Relaxed structures: Ta3Au2

In Ta3Au2, every Au atom was replaced by Ag, Cd or Pt. Each began in the structure of Ta3Au2, and the atoms and the lattice relaxed within its symmetry.

Ta3Au2 (I4/mmm), relaxed in PBEsol (VASP):
{"group": "I4/mmm", "cell": {"a": 3.366, "c": 15.201}, "sites": [["Au", "4e", 0, 0, 0.1997], ["Ta", "2a", 0, 0, 0], ["Ta", "4e", 0, 0, 0.3986]]}

Ta3Au2 (I4/mmm), relaxed in TM (VASP):
{"group": "I4/mmm", "cell": {"a": 3.368, "c": 15.304}, "sites": [["Au", "4e", 0, 0, 0.2], ["Ta", "2a", 0, 0, 0], ["Ta", "4e", 0, 0, 0.3985]]}

Ta3Ag2 (I4/mmm), relaxed in TM (VASP):
{"group": "I4/mmm", "cell": {"a": 3.345, "c": 15.496}, "sites": [["Ag", "4e", 0, 0, 0.2028], ["Ta", "2a", 0, 0, 0], ["Ta", "4e", 0, 0, 0.4017]]}

Ta3Cd2 (I4/mmm), relaxed in PBEsol (VASP):
{"group": "I4/mmm", "cell": {"a": 3.364, "c": 16.551}, "sites": [["Cd", "4e", 0, 0, 0.1985], ["Ta", "2a", 0, 0, 0], ["Ta", "4e", 0, 0, 0.4141]]}

Ta3Cd2 (I4/mmm), relaxed in TM (VASP):
{"group": "I4/mmm", "cell": {"a": 3.376, "c": 16.519}, "sites": [["Cd", "4e", 0, 0, 0.199], ["Ta", "2a", 0, 0, 0], ["Ta", "4e", 0, 0, 0.4135]]}

Ta3Pt2 (I4/mmm), relaxed in PBEsol (VASP):
{"group": "I4/mmm", "cell": {"a": 3.328, "c": 15.035}, "sites": [["Pt", "4e", 0, 0, 0.1969], ["Ta", "2a", 0, 0, 0], ["Ta", "4e", 0, 0, 0.391]]}

Ta3Pt2 (I4/mmm), relaxed in TM (VASP):
{"group": "I4/mmm", "cell": {"a": 3.329, "c": 15.122}, "sites": [["Pt", "4e", 0, 0, 0.1975], ["Ta", "2a", 0, 0, 0], ["Ta", "4e", 0, 0, 0.3909]]}

Ta3Pt2 (I4/mmm), held on the lattice of Ta3Au2, relaxed in r2SCAN (VASP):
{"group": "I4/mmm", "cell": {"a": 3.382, "c": 15.382}, "sites": [["Pt", "4e", 0, 0, 0.1951], ["Ta", "2a", 0, 0, 0], ["Ta", "4e", 0, 0, 0.3902]]}

Ta3Pt2 (I4/mmm), held on the lattice of Ta3Au2, relaxed in PBEsol (VASP):
{"group": "I4/mmm", "cell": {"a": 3.366, "c": 15.201}, "sites": [["Pt", "4e", 0, 0, 0.1962], ["Ta", "2a", 0, 0, 0], ["Ta", "4e", 0, 0, 0.3905]]}

Ta3Pt2 (I4/mmm), held on the lattice of Ta3Au2, relaxed in TM (VASP):
{"group": "I4/mmm", "cell": {"a": 3.368, "c": 15.303}, "sites": [["Pt", "4e", 0, 0, 0.1969], ["Ta", "2a", 0, 0, 0], ["Ta", "4e", 0, 0, 0.3903]]}
